Relaxed structures: Ga4In2PSb5

Biaxial strain was applied to Ga4In2PSb5 in the (11-20) plane. Positive strain is tensile. Indices refer to the conventional cell of the ordered crystal (P3m1). The atoms and the rest of the lattice relaxed, so that the only stress is the imposed one.

Ga4In2PSb5 (P3m1), relaxed in BEEF-vdW (VASP):
{"group": "P3m1", "cell": {"a": 4.45, "c": 21.851}, "sites": [["Ga", "1a", 0, 0, 0.0077], ["Ga", "1b", "1/3", "2/3", 0.1467], ["Ga", "1b", "1/3", "2/3", 0.6783], ["Ga", "1c", "2/3", "1/3", 0.8431], ["In", "1a", 0, 0, 0.5024], ["In", "1c", "2/3", "1/3", 0.3188], ["P", "1b", "1/3", "2/3", 0.037], ["Sb", "1a", 0, 0, 0.3715], ["Sb", "1a", 0, 0, 0.8832], ["Sb", "1b", "1/3", "2/3", 0.5546], ["Sb", "1c", "2/3", "1/3", 0.1878], ["Sb", "1c", "2/3", "1/3", 0.719]]}

Ga4In2PSb5 (P3m1), -2.4% biaxial strain in the (11-20) plane, relaxed in r2SCAN (our DFT code):
{"group": "Cm", "cell": {"a": 7.373, "b": 4.435, "c": 20.936, "beta": 90.0}, "sites": [["Ga", "2a", 0.0025, 0, 0.0077], ["Ga", "2a", 0.163, 0.5, 0.8434], ["Ga", "2a", 0.3286, 0, 0.6789], ["Ga", "2a", 0.3357, 0, 0.1473], ["In", "2a", 0.1647, 0.5, 0.3196], ["In", "2a", 0.4928, 0.5, 0.5031], ["P", "2a", 0.336, 0, 0.0356], ["Sb", "2a", 0.0006, 0, 0.8826], ["Sb", "2a", 0.0043, 0, 0.3714], ["Sb", "2a", 0.1662, 0.5, 0.7184], ["Sb", "2a", 0.1731, 0.5, 0.1874], ["Sb", "2a", 0.3324, 0, 0.5545]]}

Ga4In2PSb5 (P3m1), -2.4% biaxial strain in the (11-20) plane, relaxed in PBEsol (our DFT code):
{"group": "Cm", "cell": {"a": 7.343, "b": 4.419, "c": 20.849, "beta": 90.0}, "sites": [["Ga", "2a", 0.0023, 0, 0.0083], ["Ga", "2a", 0.1622, 0.5, 0.8437], ["Ga", "2a", 0.3278, 0, 0.6791], ["Ga", "2a", 0.3366, 0, 0.1472], ["In", "2a", 0.1651, 0.5, 0.3194], ["In", "2a", 0.4923, 0.5, 0.503], ["P", "2a", 0.3365, 0, 0.0352], ["Sb", "2a", 0.0001, 0, 0.8828], ["Sb", "2a", 0.0049, 0, 0.3712], ["Sb", "2a", 0.1657, 0.5, 0.7185], ["Sb", "2a", 0.1743, 0.5, 0.1872], ["Sb", "2a", 0.3321, 0, 0.5545]]}

Ga4In2PSb5 (P3m1), -1.2% biaxial strain in the (11-20) plane, relaxed in r2SCAN (our DFT code):
{"group": "Cm", "cell": {"a": 7.464, "b": 4.398, "c": 21.193, "beta": 90.0}, "sites": [["Ga", "2a", 0.0012, 0, 0.0074], ["Ga", "2a", 0.1651, 0.5, 0.843], ["Ga", "2a", 0.3312, 0, 0.6785], ["Ga", "2a", 0.334, 0, 0.1471], ["In", "2a", 0.1654, 0.5, 0.3195], ["In", "2a", 0.4969, 0.5, 0.5028], ["P", "2a", 0.3344, 0, 0.0362], ["Sb", "2a", 0.0004, 0, 0.8828], ["Sb", "2a", 0.0021, 0, 0.3716], ["Sb", "2a", 0.1666, 0.5, 0.7186], ["Sb", "2a", 0.1693, 0.5, 0.1878], ["Sb", "2a", 0.3334, 0, 0.5547]]}

Ga4In2PSb5 (P3m1), -1.2% biaxial strain in the (11-20) plane, relaxed in PBEsol (our DFT code):
{"group": "Cm", "cell": {"a": 7.433, "b": 4.38, "c": 21.106, "beta": 90.0}, "sites": [["Ga", "2a", 0.0009, 0, 0.0079], ["Ga", "2a", 0.1647, 0.5, 0.8432], ["Ga", "2a", 0.3311, 0, 0.6786], ["Ga", "2a", 0.334, 0, 0.147], ["In", "2a", 0.1655, 0.5, 0.3192], ["In", "2a", 0.4974, 0.5, 0.5027], ["P", "2a", 0.3344, 0, 0.0358], ["Sb", "2a", 0.0001, 0, 0.883], ["Sb", "2a", 0.0021, 0, 0.3715], ["Sb", "2a", 0.1666, 0.5, 0.7187], ["Sb", "2a", 0.1694, 0.5, 0.1877], ["Sb", "2a", 0.3339, 0, 0.5546]]}

Ga4In2PSb5 (P3m1), +1.2% biaxial strain in the (11-20) plane, relaxed in r2SCAN (our DFT code):
{"group": "Cm", "cell": {"a": 7.645, "b": 4.328, "c": 21.708, "beta": 90.0}, "sites": [["Ga", "2a", 0.0013, 0, 0.9931], ["Ga", "2a", 0.1651, 0.5, 0.3223], ["Ga", "2a", 0.1666, 0.5, 0.8532], ["Ga", "2a", 0.332, 0, 0.1577], ["In", "2a", 0.3321, 0, 0.6807], ["In", "2a", 0.4978, 0.5, 0.4976], ["P", "2a", 0.1672, 0.5, 0.9628], ["Sb", "2a", 0.0004, 0, 0.1168], ["Sb", "2a", 0.0018, 0, 0.628], ["Sb", "2a", 0.1673, 0.5, 0.4452], ["Sb", "2a", 0.3334, 0, 0.2812], ["Sb", "2a", 0.3349, 0, 0.8115]]}

Ga4In2PSb5 (P3m1), +1.2% biaxial strain in the (11-20) plane, relaxed in PBEsol (our DFT code):
{"group": "Cm", "cell": {"a": 7.614, "b": 4.31, "c": 21.618, "beta": 90.0}, "sites": [["Ga", "2a", 0.0009, 0, 0.9927], ["Ga", "2a", 0.1648, 0.5, 0.322], ["Ga", "2a", 0.1665, 0.5, 0.8533], ["Ga", "2a", 0.3315, 0, 0.1573], ["In", "2a", 0.3328, 0, 0.6813], ["In", "2a", 0.4985, 0.5, 0.4979], ["P", "2a", 0.1672, 0.5, 0.9632], ["Sb", "2a", 0.002, 0, 0.6281], ["Sb", "2a", 0.1677, 0.5, 0.4451], ["Sb", "2a", 0.3332, 0, 0.2809], ["Sb", "2a", 0.3349, 0, 0.8118], ["Sb", "2a", 0.4999, 0.5, 0.1166]]}

Ga4In2PSb5 (P3m1), +2.4% biaxial strain in the (11-20) plane, relaxed in r2SCAN (our DFT code):
{"group": "Cm", "cell": {"a": 7.736, "b": 4.302, "c": 21.965, "beta": 90.0}, "sites": [["Ga", "2a", 0.003, 0, 0.9933], ["Ga", "2a", 0.1643, 0.5, 0.3226], ["Ga", "2a", 0.1659, 0.5, 0.8533], ["Ga", "2a", 0.3316, 0, 0.158], ["In", "2a", 0.3306, 0, 0.6808], ["In", "2a", 0.4963, 0.5, 0.4977], ["P", "2a", 0.1673, 0.5, 0.9623], ["Sb", "2a", 0.0012, 0, 0.1167], ["Sb", "2a", 0.0024, 0, 0.6278], ["Sb", "2a", 0.1679, 0.5, 0.4452], ["Sb", "2a", 0.334, 0, 0.2811], ["Sb", "2a", 0.3354, 0, 0.8112]]}

Ga4In2PSb5 (P3m1), +2.4% biaxial strain in the (11-20) plane, relaxed in PBEsol (our DFT code):
{"group": "Cm", "cell": {"a": 7.704, "b": 4.277, "c": 21.875, "beta": 90.0}, "sites": [["Ga", "2a", 0.0024, 0, 0.9929], ["Ga", "2a", 0.1638, 0.5, 0.3223], ["Ga", "2a", 0.166, 0.5, 0.8534], ["Ga", "2a", 0.3309, 0, 0.1576], ["In", "2a", 0.3307, 0, 0.6814], ["In", "2a", 0.4964, 0.5, 0.4981], ["P", "2a", 0.1676, 0.5, 0.9626], ["Sb", "2a", 0.0009, 0, 0.1165], ["Sb", "2a", 0.003, 0, 0.6279], ["Sb", "2a", 0.1684, 0.5, 0.445], ["Sb", "2a", 0.3338, 0, 0.2808], ["Sb", "2a", 0.336, 0, 0.8114]]}

Ga4In2PSb5 (P3m1), +2.4% biaxial strain in the (11-20) plane, relaxed in BEEF-vdW (VASP):
{"group": "Cm", "cell": {"a": 7.892, "b": 4.388, "c": 22.375, "beta": 90.0}, "sites": [["Ga", "2a", 0.0028, 0, 0.9927], ["Ga", "2a", 0.1662, 0.5, 0.8535], ["Ga", "2a", 0.1664, 0.5, 0.3224], ["Ga", "2a", 0.3328, 0, 0.1574], ["In", "2a", 0.3288, 0, 0.6813], ["In", "2a", 0.4953, 0.5, 0.4979], ["P", "2a", 0.1663, 0.5, 0.9619], ["Sb", "2a", 0.0008, 0, 0.6282], ["Sb", "2a", 0.0021, 0, 0.1165], ["Sb", "2a", 0.1672, 0.5, 0.4455], ["Sb", "2a", 0.3356, 0, 0.8116], ["Sb", "2a", 0.3358, 0, 0.2809]]}

Ga4In2PSb5 (P3m1), +2.4% biaxial strain in the (11-20) plane, other dimensions held, relaxed in r2SCAN (our DFT code):
{"group": "Cm", "cell": {"a": 7.736, "b": 4.362, "c": 21.965, "beta": 90.0}, "sites": [["Ga", "2a", 0.002, 0, 0.9932], ["Ga", "2a", 0.1652, 0.5, 0.3226], ["Ga", "2a", 0.1661, 0.5, 0.853], ["Ga", "2a", 0.3323, 0, 0.1579], ["In", "2a", 0.3315, 0, 0.6804], ["In", "2a", 0.4978, 0.5, 0.4975], ["P", "2a", 0.1669, 0.5, 0.9622], ["Sb", "2a", 0.0008, 0, 0.1169], ["Sb", "2a", 0.0016, 0, 0.628], ["Sb", "2a", 0.1677, 0.5, 0.4455], ["Sb", "2a", 0.3337, 0, 0.2814], ["Sb", "2a", 0.3345, 0, 0.8112]]}

Ga4In2PSb5 (P3m1), +2.4% biaxial strain in the (11-20) plane, other dimensions held, relaxed in PBEsol (our DFT code):
{"group": "Cm", "cell": {"a": 7.704, "b": 4.344, "c": 21.875, "beta": 90.0}, "sites": [["Ga", "2a", 0.0016, 0, 0.9928], ["Ga", "2a", 0.1651, 0.5, 0.3223], ["Ga", "2a", 0.1662, 0.5, 0.8532], ["Ga", "2a", 0.3319, 0, 0.1575], ["In", "2a", 0.332, 0, 0.681], ["In", "2a", 0.498, 0.5, 0.4978], ["P", "2a", 0.1671, 0.5, 0.9626], ["Sb", "2a", 0.0005, 0, 0.1167], ["Sb", "2a", 0.0016, 0, 0.6281], ["Sb", "2a", 0.1676, 0.5, 0.4454], ["Sb", "2a", 0.3337, 0, 0.2811], ["Sb", "2a", 0.3347, 0, 0.8115]]}
